Relaxed structures: HoH3O3

Films of HoH3O3 with (0001) faces were cut to different thicknesses. Each has the bulk's composition, and bare surfaces. The in-plane lattice was held at the bulk's, and all atoms relaxed.

HoH3O3 (P63/m), spin-polarized, relaxed in PBEsol (our DFT code):
{"group": "P6_3/m", "cell": {"a": 6.234, "c": 3.481}, "sites": [["H", "6h", 0.1327, 0.277, 0.75], ["Ho", "2c", "1/3", "2/3", 0.25], ["O", "6h", 0.0819, 0.6891, 0.75]]}

HoH3O3 (P63/m), spin-polarized, relaxed in r2SCAN (VASP):
{"group": "P6_3/m", "cell": {"a": 6.247, "c": 3.527}, "sites": [["H", "6h", 0.1358, 0.2758, 0.75], ["Ho", "2c", "1/3", "2/3", 0.25], ["O", "6h", 0.0841, 0.6894, 0.75]]}

The (0001) surface of HoH3O3 (P63/m), 3.5 Å film, spin-polarized, relaxed in PBEsol (our DFT code):
14
Lattice="6.2353 0 0 -3.1176 5.3999 0 0 0 14.7401" pbc="T T F"
H 2.029 0.005 5.37
H 5.217 1.755 5.37
H 2.107 3.64 5.37
O 2.612 0.001 6.141
O 4.928 2.262 6.141
O 1.813 3.137 6.141
Ho 3.118 1.8 7.373
Ho 0 3.6 7.368
O 1.305 2.263 8.599
O -1.81 3.138 8.599
O 0.505 5.399 8.599
H 1.011 1.76 9.37
H -2.099 3.645 9.37
H 1.088 5.395 9.37
